Relaxed structures: Au3CuNi2Sn2

A uniaxial stress strained Au3CuNi2Sn2 along [100]. Positive strain is tensile. Indices refer to the conventional cell of the ordered crystal (Amm2). The atoms and the rest of the lattice relaxed, so that the only stress is the imposed one.

Au3CuNi2Sn2 (Amm2), -1.2% uniaxial strain along [100], relaxed in PBEsol:
{"group": "Amm2", "cell": {"a": 4.044, "b": 5.68, "c": 11.338}, "sites": [["Au", "2a", 0, 0, 0.8239], ["Au", "4e", 0.5, 0.2478, 0.4398], ["Cu", "2b", 0.5, 0, 0.1362], ["Ni", "4d", 0, 0.2368, 0.1009], ["Sn", "2a", 0, 0, 0.3023], ["Sn", "2b", 0.5, 0, 0.6562]]}

Au3CuNi2Sn2 (Amm2), -2.4% uniaxial strain along [100], relaxed in PBEsol:
{"group": "Amm2", "cell": {"a": 3.995, "b": 5.7, "c": 11.438}, "sites": [["Au", "2a", 0, 0, 0.8233], ["Au", "4e", 0.5, 0.2476, 0.4407], ["Cu", "2b", 0.5, 0, 0.1353], ["Ni", "4d", 0, 0.2366, 0.1013], ["Sn", "2a", 0, 0, 0.3016], ["Sn", "2b", 0.5, 0, 0.6558]]}

Au3CuNi2Sn2 (Amm2), -3.6% uniaxial strain along [100], relaxed in PBEsol:
{"group": "Amm2", "cell": {"a": 3.945, "b": 5.724, "c": 11.529}, "sites": [["Au", "2a", 0, 0, 0.8229], ["Au", "4e", 0.5, 0.2473, 0.4414], ["Cu", "2b", 0.5, 0, 0.1346], ["Ni", "4d", 0, 0.2363, 0.1016], ["Sn", "2a", 0, 0, 0.301], ["Sn", "2b", 0.5, 0, 0.6554]]}

Au3CuNi2Sn2 (Amm2), -3.6% uniaxial strain along [100], relaxed in r2SCAN:
{"group": "Amm2", "cell": {"a": 3.915, "b": 5.791, "c": 11.81}, "sites": [["Au", "2a", 0, 0, 0.8185], ["Au", "4e", 0.5, 0.2486, 0.4426], ["Cu", "2b", 0.5, 0, 0.1317], ["Ni", "4d", 0, 0.2341, 0.1065], ["Sn", "2a", 0, 0, 0.301], ["Sn", "2b", 0.5, 0, 0.6506]]}

Au3CuNi2Sn2 (Amm2), -3.6% uniaxial strain along [100], other dimensions held, relaxed in PBEsol:
{"group": "Amm2", "cell": {"a": 3.945, "b": 5.667, "c": 11.218}, "sites": [["Au", "2a", 0, 0, 0.8247], ["Au", "4e", 0.5, 0.2466, 0.44], ["Cu", "2b", 0.5, 0, 0.1375], ["Ni", "4d", 0, 0.2371, 0.0994], ["Sn", "2a", 0, 0, 0.3019], ["Sn", "2b", 0.5, 0, 0.6571]]}
